Relaxed structures: ScGa2AlO6

One point defect at a time was put into ScGa2AlO6: Al vacancy; Ga-on-Al antisite; Ga vacancy (site 1 of 2). The perfect cell has 40 atoms. Its lattice was held, and the atoms relaxed.

A neutral Ga-on-Al antisite in ScGa2AlO6 (R3), 40-atom cell, relaxed in PBE (VASP):
{"group": "R3", "cell": {"a": 10.186, "c": 13.586}, "sites": [["Al", "9b", 0.0002, 0.5004, 0.352], ["Ga", "3a", 0, 0, 0.1421], ["Ga", "3a", 0, 0, 0.3557], ["Ga", "3a", 0, 0, 0.8541], ["Ga", "9b", 0.1661, 0.8323, 0.1878], ["Ga", "9b", 0.1671, 0.3361, 0.4766], ["O", "9b", 0.004, 0.8247, 0.0841], ["O", "9b", 0.0046, 0.3255, 0.0837], ["O", "9b", 0.0098, 0.8479, 0.7519], ["O", "9b", 0.0102, 0.1529, 0.249], ["O", "9b", 0.0116, 0.6509, 0.2533], ["O", "9b", 0.0161, 0.1938, 0.5851], ["O", "9b", 0.1688, 0.6804, 0.0866], ["O", "9b", 0.1792, 0.4844, 0.5853], ["Sc", "3a", 0, 0, 0.6408], ["Sc", "9b", 0.0014, 0.5005, 0.6403]]}

A neutral Ga vacancy (site 1 of 2) in ScGa2AlO6 (R3), 40-atom cell, spin-polarized, relaxed in PBE (VASP):
{"group": "R3", "cell": {"a": 10.186, "c": 13.586}, "sites": [["Al", "3a", 0, 0, 0.3386], ["Al", "9b", 0.0048, 0.5012, 0.351], ["Ga", "3a", 0, 0, 0.8541], ["Ga", "9b", 0.003, 0.5027, 0.1415], ["Ga", "9b", 0.0105, 0.502, 0.8541], ["O", "9b", 0.0019, 0.3218, 0.0874], ["O", "9b", 0.0055, 0.7988, 0.0847], ["O", "9b", 0.0067, 0.8486, 0.7515], ["O", "9b", 0.0127, 0.1579, 0.2609], ["O", "9b", 0.0144, 0.6972, 0.5829], ["O", "9b", 0.0146, 0.1947, 0.585], ["O", "9b", 0.1695, 0.1573, 0.4161], ["O", "9b", 0.1811, 0.0309, 0.9232], ["Sc", "3a", 0, 0, 0.6367], ["Sc", "9b", 0.0024, 0.5036, 0.6379]]}
